Relaxed structures: NbFeIr2

One point defect at a time was put into NbFeIr2: Fe-on-Nb antisite; Fe-on-Ir antisite. The perfect cell has 32 atoms. Its lattice was held, and the atoms relaxed.

NbFeIr2 (P4/mmm), spin-polarized, relaxed in r2SCAN:
{"group": "P4/mmm", "cell": {"a": 3.94, "c": 3.733}, "sites": [["Fe", "1c", 0.5, 0.5, 0], ["Ir", "2e", 0, 0.5, 0.5], ["Nb", "1a", 0, 0, 0]]}

A neutral Fe-on-Nb antisite in NbFeIr2 (P4/mmm), 32-atom cell, spin-polarized, relaxed in r2SCAN:
{"group": "I4/mmm", "cell": {"a": 7.88, "c": 14.933}, "sites": [["Fe", "2a", 0, 0, 0], ["Fe", "8f", 0.25, 0.25, 0.25], ["Fe", "8h", 0.2464, 0.2464, 0], ["Ir", "16n", 0, 0.2486, 0.1243], ["Ir", "16n", 0, 0.2492, 0.376], ["Nb", "2b", 0, 0, 0.5], ["Nb", "4c", 0, 0.5, 0], ["Nb", "4d", 0, 0.5, 0.25], ["Nb", "4e", 0, 0, 0.2502]]}

A neutral Fe-on-Nb antisite in NbFeIr2 (P4/mmm), 32-atom cell, spin-polarized, relaxed in PBEsol:
{"group": "I4/mmm", "cell": {"a": 7.663, "c": 15.078}, "sites": [["Fe", "2a", 0, 0, 0], ["Fe", "8f", 0.25, 0.25, 0.25], ["Fe", "8h", 0.2463, 0.2463, 0], ["Ir", "16n", 0, 0.2475, 0.1233], ["Ir", "16n", 0, 0.25, 0.3751], ["Nb", "2b", 0, 0, 0.5], ["Nb", "4c", 0, 0.5, 0], ["Nb", "4d", 0, 0.5, 0.25], ["Nb", "4e", 0, 0, 0.2502]]}

A neutral Fe-on-Ir antisite in NbFeIr2 (P4/mmm), 32-atom cell, spin-polarized, relaxed in r2SCAN:
{"group": "Immm", "cell": {"a": 7.88, "b": 7.88, "c": 14.933}, "sites": [["Fe", "2a", 0, 0, 0], ["Fe", "8l", 0, 0.2482, 0.375], ["Fe", "8l", 0, 0.2524, 0.126], ["Ir", "2b", 0, 0.5, 0.5], ["Ir", "2c", 0, 0, 0.5], ["Ir", "2d", 0, 0.5, 0], ["Ir", "4i", 0, 0, 0.2476], ["Ir", "4j", 0, 0.5, 0.2518], ["Ir", "8k", 0.25, 0.25, 0.25], ["Ir", "8n", 0.2469, 0.2472, 0], ["Nb", "8m", 0.2497, 0, 0.3748], ["Nb", "8m", 0.2499, 0.5, 0.3751]]}

A neutral Fe-on-Ir antisite in NbFeIr2 (P4/mmm), 32-atom cell, spin-polarized, relaxed in PBEsol (doubtful):
{"group": "Immm", "cell": {"a": 7.663, "b": 7.663, "c": 15.078}, "sites": [["Fe", "2b", 0, 0.5, 0.5], ["Fe", "8l", 0, 0.2502, 0.3751], ["Fe", "8l", 0, 0.2502, 0.1248], ["Ir", "2a", 0, 0, 0], ["Ir", "2c", 0, 0, 0.5], ["Ir", "2d", 0, 0.5, 0], ["Ir", "4i", 0, 0, 0.2483], ["Ir", "4j", 0, 0.5, 0.2499], ["Ir", "8k", 0.25, 0.25, 0.25], ["Ir", "8n", 0.2458, 0.2533, 0.5], ["Nb", "8m", 0.2446, 0.5, 0.3767], ["Nb", "8m", 0.2493, 0, 0.3748]]}
